Relaxed structures: Hf2WTiO8

In Hf2WTiO8, every W atom was replaced by V, Mo or Ta. Each began in the structure of Hf2WTiO8, and the atoms and the lattice relaxed within its symmetry.

Hf2WTiO8 (C222), spin-polarized, relaxed in r2SCAN (VASP):
{"group": "C222", "cell": {"a": 5.556, "b": 10.119, "c": 5.557}, "sites": [["Hf", "4k", 0.25, 0.25, 0.7472], ["O", "4g", 0, 0.204, 0], ["O", "4h", 0, 0.3031, 0.5], ["O", "8l", 0.2489, 0.0381, 0.7499], ["Ti", "2c", 0, 0.5, 0.5], ["W", "2a", 0, 0, 0]]}

Hf2WTiO8 (C222), spin-polarized, relaxed in optPBE-vdW (VASP):
{"group": "C222", "cell": {"a": 5.609, "b": 10.17, "c": 5.609}, "sites": [["Hf", "4k", 0.25, 0.25, 0.7462], ["O", "4g", 0, 0.2031, 0], ["O", "4h", 0, 0.302, 0.5], ["O", "8l", 0.2481, 0.0374, 0.7509], ["Ti", "2c", 0, 0.5, 0.5], ["W", "2a", 0, 0, 0]]}

Hf2VTiO8 (C222), spin-polarized, unstable to distortion according to a learned potential, relaxed in optPBE-vdW (VASP):
{"group": "C222", "cell": {"a": 5.525, "b": 10.07, "c": 5.528}, "sites": [["Hf", "4k", 0.25, 0.25, 0.7513], ["O", "4g", 0, 0.1955, 0], ["O", "4h", 0, 0.3037, 0.5], ["O", "8l", 0.2474, 0.0351, 0.753], ["Ti", "2c", 0, 0.5, 0.5], ["V", "2a", 0, 0, 0]]}

Hf2MoTiO8 (C222), spin-polarized, relaxed in PBEsol (VASP):
{"group": "C222", "cell": {"a": 5.534, "b": 10.05, "c": 5.535}, "sites": [["Hf", "4k", 0.25, 0.25, 0.7477], ["Mo", "2a", 0, 0, 0], ["O", "4g", 0, 0.2028, 0], ["O", "4h", 0, 0.3031, 0.5], ["O", "8l", 0.2497, 0.463, 0.7488], ["Ti", "2c", 0, 0.5, 0.5]]}

Hf2MoTiO8 (C222), spin-polarized, relaxed in optPBE-vdW (VASP):
{"group": "C222", "cell": {"a": 5.596, "b": 10.173, "c": 5.597}, "sites": [["Hf", "4k", 0.25, 0.25, 0.7479], ["Mo", "2a", 0, 0, 0], ["O", "4g", 0, 0.2037, 0], ["O", "4h", 0, 0.303, 0.5], ["O", "8l", 0.2494, 0.4628, 0.7484], ["Ti", "2c", 0, 0.5, 0.5]]}

Hf2TaTiO8 (C222), spin-polarized, relaxed in optPBE-vdW (VASP):
{"group": "C222", "cell": {"a": 5.637, "b": 10.252, "c": 5.635}, "sites": [["Hf", "4k", 0.25, 0.25, 0.7442], ["O", "4g", 0, 0.2014, 0], ["O", "4h", 0, 0.3017, 0.5], ["O", "8l", 0.2439, 0.0419, 0.755], ["Ta", "2a", 0, 0, 0], ["Ti", "2c", 0, 0.5, 0.5]]}
